Relaxed structures: Ga2O3

Hydrostatic pressure was applied to Ga2O3. The atoms and the lattice relaxed at each pressure.

Ga2O3 (Ia-3), relaxed in r2SCAN+D3(BJ):
{"group": "Ia-3", "cell": {"a": 9.24}, "sites": [["Ga", "8b", 0.25, 0.25, 0.25], ["Ga", "24d", 0, 0.25, 0.4641], ["O", "48e", 0.1103, 0.158, 0.6154]]}

Ga2O3 (Ia-3), at 1.5 GPa, relaxed in r2SCAN:
{"group": "Ia-3", "cell": {"a": 9.243}, "sites": [["Ga", "8b", 0.25, 0.25, 0.25], ["Ga", "24d", 0, 0.25, 0.4641], ["O", "48e", 0.1104, 0.158, 0.6153]]}

Ga2O3 (Ia-3), at 1.5 GPa, relaxed in PBEsol:
{"group": "Ia-3", "cell": {"a": 9.266}, "sites": [["Ga", "8b", 0.25, 0.25, 0.25], ["Ga", "24d", 0, 0.25, 0.464], ["O", "48e", 0.1104, 0.1579, 0.6154]]}

Ga2O3 (Ia-3), at 3 GPa, relaxed in r2SCAN:
{"group": "Ia-3", "cell": {"a": 9.222}, "sites": [["Ga", "8b", 0.25, 0.25, 0.25], ["Ga", "24d", 0, 0.25, 0.4642], ["O", "48e", 0.1101, 0.158, 0.6156]]}

Ga2O3 (Ia-3), at 3 GPa, relaxed in PBEsol:
{"group": "Ia-3", "cell": {"a": 9.244}, "sites": [["Ga", "8b", 0.25, 0.25, 0.25], ["Ga", "24d", 0, 0.25, 0.4641], ["O", "48e", 0.1101, 0.1579, 0.6157]]}

Ga2O3 (Ia-3), at 4.5 GPa, relaxed in r2SCAN:
{"group": "Ia-3", "cell": {"a": 9.202}, "sites": [["Ga", "8b", 0.25, 0.25, 0.25], ["Ga", "24d", 0, 0.25, 0.4643], ["O", "48e", 0.1098, 0.1579, 0.6158]]}

Ga2O3 (Ia-3), at 4.5 GPa, relaxed in PBEsol:
{"group": "Ia-3", "cell": {"a": 9.222}, "sites": [["Ga", "8b", 0.25, 0.25, 0.25], ["Ga", "24d", 0, 0.25, 0.4641], ["O", "48e", 0.1099, 0.1578, 0.6159]]}

Ga2O3 (Ia-3), at 6 GPa, relaxed in r2SCAN:
{"group": "Ia-3", "cell": {"a": 9.183}, "sites": [["Ga", "8b", 0.25, 0.25, 0.25], ["Ga", "24d", 0, 0.25, 0.4643], ["O", "48e", 0.1096, 0.1578, 0.616]]}

Ga2O3 (Ia-3), at 6 GPa, relaxed in PBEsol:
{"group": "Ia-3", "cell": {"a": 9.202}, "sites": [["Ga", "8b", 0.25, 0.25, 0.25], ["Ga", "24d", 0, 0.25, 0.4642], ["O", "48e", 0.1096, 0.1578, 0.6161]]}

Ga2O3 (Ia-3), at 6 GPa, relaxed in r2SCAN+D3(BJ):
{"group": "Ia-3", "cell": {"a": 9.161}, "sites": [["Ga", "8b", 0.25, 0.25, 0.25], ["Ga", "24d", 0, 0.25, 0.4643], ["O", "48e", 0.1094, 0.1578, 0.6162]]}
